Crystal record: Nb2RuMo (C2/m)

This crystal was modelled from Nb2WMo (C2/m; itself made from NbW by substitution) by replacing W by Ru.

The geometry is from r2SCAN (500 eV cutoff) under symmetry constraints. Values from the hybrid HSE06 follow a separate relaxation.

Computing times, on virtual CPUs of a shared AMD EPYC server
Method | k-points | One run
r2SCAN | 9×9×15 | 80 s on 1 CPU
r2SCAN+SOC | 9×9×15 | 1.9 min on 2 CPUs
HSE06 | 7×7×12 | 50 s on 4 CPUs
One run is the wall time to compute the 4-atom cell from scratch, at fixed geometry with those k-points, plus any analysis of its bands, orbitals and charges, which differs between methods.

The plasma energy is the unscreened one, from the bands' slopes on the Fermi surface, which was sampled on a fine grid of its own, and not on the k-mesh. It is not the plasmon's energy, which is shifted by transitions between bands. Among metals that have been measured, Drude fits to optical data mostly come within 10% of such values for simple and noble metals. They are up to about 40% lower for transition metals and their compounds, and lower still for strongly correlated ones. The mean over directions is a root mean square. The resistivity is only the part that phonons cause in a perfect, ordered crystal, by the Boltzmann equation with harmonic phonons and no thermal expansion. In tests, half of 74 compounds measured 1.1 to 2 times r2SCAN's value, or 1.2 to 2.1 times PBEsol's, in part from their defects. A quarter measured more, carbides often several times as much, and a few about a third less than was computed. The mean over directions is the inverse of the mean conductivity, and is near a polycrystal's value. HSE06 tends to make a metal's bands too wide and its moments too large, so a GGA is often nearer to measurement.

The crystal is monoclinic (C2/m). Its primitive cell in extended XYZ format, in Å:
4
Lattice="2.7793 -4.4031 -0.0406 2.7793 4.4031 -0.0406 -0.9497 0 2.6562" pbc="T T T"
Nb 1.39 -2.202 -0.02
Nb 1.39 2.202 -0.02
Mo -0.475 0 1.328
Ru 2.304 0 1.288

Property | Method and value
Formation energy (eV/atom) | r2SCAN gives −0.123, HSE06 gives −0.160
Volume per atom (Å³) | r2SCAN gives 16.17, HSE06 gives 15.95
Resistivity from phonons at 300 K (mean over directions), in μΩ cm | r2SCAN gives 11.2
Drude plasma energy (mean over directions), in eV | r2SCAN gives 6.72

It has no band gap in r2SCAN, and the states at the Fermi level are mainly Nb d, Ru d and Mo d. It has none in HSE06 either.

At 0 K, r2SCAN finds no imaginary vibration in a supercell of 80 atoms.